Relaxed structures: Ni3Sn

Films of Ni3Sn with (0001) faces were cut to different thicknesses. Each has the bulk's composition, and bare surfaces. The in-plane lattice was held at the bulk's, and all atoms relaxed.

Ni3Sn (P63/mmc), relaxed in PBE (SIESTA):
{"group": "P6_3/mmc", "cell": {"a": 5.348, "c": 4.259}, "sites": [["Ni", "6h", 0.1584, 0.3168, 0.75], ["Sn", "2c", "1/3", "2/3", 0.25]]}

The (0001) surface of Ni3Sn (P63/mmc), 4.2 Å film, relaxed in PBE (SIESTA):
8
Lattice="5.3474 0 0 -2.6737 4.631 0 0 0 15.0967" pbc="T T F"
Sn 0 3.087 6.19
Ni 1.344 0.776 6.616
Ni 4.004 0.776 6.616
Ni 2.674 3.079 6.616
Ni 0 1.552 8.481
Ni -1.33 3.855 8.481
Ni 1.33 3.855 8.481
Sn 2.674 1.544 8.907

The (0001) surface of Ni3Sn (P63/mmc), 6.3 Å film, relaxed in PBE (SIESTA):
12
Lattice="5.3474 0 0 -2.6737 4.631 0 0 0 17.1934" pbc="T T F"
Sn 0 3.087 6.278
Ni 1.281 0.74 6.548
Ni 4.066 0.74 6.548
Ni 2.674 3.151 6.548
Ni 0 1.504 8.597
Sn 2.674 1.544 8.597
Ni -1.371 3.879 8.597
Ni 1.371 3.879 8.597
Ni 1.281 0.74 10.646
Ni 4.066 0.74 10.646
Ni 2.674 3.151 10.646
Sn 0 3.087 10.916

The (0001) surface of Ni3Sn (P63/mmc), 8.4 Å film, relaxed in PBE (SIESTA):
16
Lattice="5.3474 0 0 -2.6737 4.631 0 0 0 19.2902" pbc="T T F"
Sn 0 3.087 6.257
Ni 1.308 0.755 6.539
Ni 4.04 0.755 6.539
Ni 2.674 3.121 6.539
Ni 0 1.468 8.552
Sn 2.674 1.544 8.645
Ni -1.402 3.897 8.552
Ni 1.402 3.897 8.552
Sn 0 3.087 10.646
Ni 1.272 0.734 10.738
Ni 4.076 0.734 10.738
Ni 2.674 3.163 10.738
Ni 0 1.51 12.751
Ni -1.366 3.876 12.751
Ni 1.366 3.876 12.751
Sn 2.674 1.544 13.034
